Relaxed structures: Li2PdH2

In Li2PdH2, every Li atom was replaced by Na, Cu or Ag. Each began in the structure of Li2PdH2, and the atoms and the lattice relaxed within its symmetry.

Li2PdH2 (I4/mmm), relaxed in PBEsol (VASP):
{"group": "I4/mmm", "cell": {"a": 3.055, "c": 10.232}, "sites": [["H", "4e", 0, 0, 0.1632], ["Li", "4e", 0, 0, 0.3536], ["Pd", "2a", 0, 0, 0]]}

Li2PdH2 (I4/mmm), relaxed in vdW-DF-C09 (SIESTA):
{"group": "I4/mmm", "cell": {"a": 3.068, "c": 10.293}, "sites": [["H", "4e", 0, 0, 0.164], ["Li", "4e", 0, 0, 0.3532], ["Pd", "2a", 0, 0, 0]]}

Na2PdH2 (I4/mmm), relaxed in PBEsol (VASP):
{"group": "I4/mmm", "cell": {"a": 3.521, "c": 11.263}, "sites": [["H", "4e", 0, 0, 0.1491], ["Na", "4e", 0, 0, 0.3599], ["Pd", "2a", 0, 0, 0]]}

Cu2PdH2 (I4/mmm), unstable to distortion according to a learned potential, relaxed in vdW-DF-C09 (SIESTA):
{"group": "I4/mmm", "cell": {"a": 2.823, "c": 10.839}, "sites": [["Cu", "4e", 0, 0, 0.3324], ["H", "4e", 0, 0, 0.1638], ["Pd", "2a", 0, 0, 0]]}

Ag2PdH2 (I4/mmm), unstable to distortion according to a learned potential, relaxed in PBEsol (VASP):
{"group": "I4/mmm", "cell": {"a": 3.146, "c": 11.047}, "sites": [["Ag", "4e", 0, 0, 0.3408], ["H", "4e", 0, 0, 0.155], ["Pd", "2a", 0, 0, 0]]}

Cu2PdH2 (I4/mmm), held on the lattice of Li2PdH2, relaxed in PBEsol (VASP):
{"group": "I4/mmm", "cell": {"a": 3.055, "c": 10.232}, "sites": [["Cu", "4e", 0, 0, 0.3366], ["H", "4e", 0, 0, 0.1679], ["Pd", "2a", 0, 0, 0]]}
